Computed properties of CaAg3Ga3 (P21/m)

The starting structure is a calculated one from the Alexandria database (agm005952575).

Our DFT code relaxed the cell in PBEsol, with our DFT code's soft PAW datasets, plane waves to 420 eV, Gaussian smearing of 0.1 eV. That geometry also served for the hybrid HSE06 (our DFT code) and the hybrid HSE12s (our DFT code). A copy was also relaxed with the machine-learned potential SevenNet-l3i5.

Computing times, on virtual CPUs of a shared AMD EPYC server
Method | k-points | One run
PBEsol (our DFT code) | 6×8×4 | 2 min on 1 CPU
r2SCAN (VASP) | 6×8×4 | not given
mBEEF (VASP) | 6×8×4 | not given
HSE06 (our DFT code) | 6×8×4 | 62 s on 12 CPUs
HSE12s (our DFT code) | 6×8×4 | 75 s on 12 CPUs
SevenNet-l3i5 | n/a | under 1 s on 1 CPU
One run is the wall time to compute the 14-atom cell from scratch, at fixed geometry with those k-points, plus any analysis of its bands, orbitals and charges, which differs between methods.

HSE06 tends to make a metal's bands too wide and its moments too large, so a GGA is often nearer to measurement. HSE12s tends to make a metal's bands too wide and its moments too large, so a GGA is often nearer to measurement. HSE12s is a refit of the screened hybrid HSE06, with more exact exchange of half the range. The density of states is a broadened average over interpolated bands, and can be 20% or more from the value at the Fermi level itself.

Formation energy (eV/atom): PBEsol gives −0.257, SevenNet-l3i5 gives −0.255
Volume per atom (Å³): PBEsol gives 18.34, SevenNet-l3i5 gives 19.46
Bulk modulus (GPa): PBEsol gives 74, SevenNet-l3i5 gives 64
Density of states within 0.4 eV of E_F (states/eV per atom): PBEsol gives 0.37, HSE06 gives 0.31, HSE12s gives 0.32
Shear modulus (GPa): PBEsol gives 25, SevenNet-l3i5 gives 14
Debye temperature from elasticity (K): PBEsol gives 232, SevenNet-l3i5 gives 176
Highest phonon at Γ (cm⁻¹): PBEsol gives 213, SevenNet-l3i5 gives 189

It has no band gap in PBEsol. It has none in HSE06 or HSE12s either.

At 0 K, PBEsol finds no imaginary vibration at the zone centre, though SevenNet-l3i5 finds a vibration that is very soft or unstable.

The crystal is monoclinic, P21/m (No. 11), with a = 6.653 Å, b = 4.359 Å, c = 9.448 Å, β = 110.4°. Its sites are Ca 2e (0.136, 3/4, 0.281); Ga 2e (0.843, 1/4, 0.326), 2e (0.299, 1/4, 0.100), 2e (0.232, 1/4, 0.540); Ag 2e (0.853, 1/4, 0.052), 2e (0.498, 1/4, 0.394), 2e (0.585, 3/4, 0.151).